Relaxed structures: BaVSe3

In BaVSe3, the spins of the V atoms were started parallel, alternating in sign from one plane of V to the next, or absent. The atoms, the lattice and the sizes of the moments relaxed in each state.

BaVSe3 (P63/mmc), spins ferromagnetic, unstable to distortion according to a learned potential, relaxed in PBEsol (Quantum ESPRESSO):
{"group": "P6_3/mmc", "cell": {"a": 6.864, "c": 5.849}, "sites": [["Ba", "2d", "1/3", "2/3", 0.75], ["Se", "6h", 0.169, 0.3381, 0.25], ["V", "2a", 0, 0, 0]]}

BaVSe3 (P63/mmc), spins alternating (0001) planes, relaxed in PBEsol (Quantum ESPRESSO):
{"group": "P6_3/mmc", "cell": {"a": 6.918, "c": 5.709}, "sites": [["Ba", "2c", "1/3", "2/3", 0.25], ["Se", "6h", 0.1703, 0.3406, 0.75], ["V", "2a", 0, 0, 0]]}

BaVSe3 (P63/mmc), no spin, relaxed in PBEsol (Quantum ESPRESSO):
{"group": "P6_3/mmc", "cell": {"a": 6.926, "c": 5.662}, "sites": [["Ba", "2d", "1/3", "2/3", 0.75], ["Se", "6h", 0.1706, 0.3412, 0.25], ["V", "2a", 0, 0, 0]]}
